Computed properties of LiCuBr2 (P4/mmm)

LiCuBr2 was derived from LiCuCl2 (P4/mmm; itself made from LiCl by substitution) by replacing Cl by Br.

Method
Structure relaxed by PBE in the program Quantum ESPRESSO. Also run on that structure: rSCAN (VASP). Relaxed separately: the machine-learned potential SevenNet-l3i5 and PBEsol (VASP).

Computing times, on virtual CPUs of a shared server
Method | k-points | One run
PBE (Quantum ESPRESSO) | 9×9×6 | 1.8 min on 1 CPU
PBEsol (VASP) | 9×9×6 | not given
rSCAN (VASP) | 9×9×6 | not given
SevenNet-l3i5 | n/a | under 1 s on 1 CPU
One run is the wall time to compute the 4-atom cell from scratch, at fixed geometry with those k-points, plus any analysis of its bands, orbitals and charges, which differs between methods.

A machine-learned potential finds that this structure, once disturbed, distorts and gains at least 34 meV per atom. The formation energy's elemental references include the Br2 molecule.

Structure
The crystal is tetragonal (P4/mmm). Its primitive cell in extended XYZ format, in Å:
4
Lattice="3.8482 0 0 0 3.8482 0 0 0 5.4478" pbc="T T T"
Li 0 0 0
Br 0 0 2.724
Br 1.924 1.924 0
Cu 1.924 1.924 2.724

Li has 6 Br at 2.72 Å; Cu has 6 Br at 2.72 Å.

Properties
Property | Method and value
Band gap (eV) | PBE gives 0.13, rSCAN gives 0.66, PBEsol gives 0.08
Formation energy (eV/atom) | PBE gives −0.872, SevenNet-l3i5 gives −0.872, PBEsol gives −0.930
Volume per atom (Å³) | PBE gives 20.17, SevenNet-l3i5 gives 19.91, PBEsol gives 18.83
Bulk modulus (GPa) | SevenNet-l3i5 gives 36
Harmonic-mean hole mass (m_e) | rSCAN gives 0.75
Highest TO phonon at Γ (cm⁻¹) | SevenNet-l3i5 gives 193

Stability
At 0 K, PBE in the program VASP finds it unstable, with imaginary vibration at the zone centre (down to 40i cm⁻¹).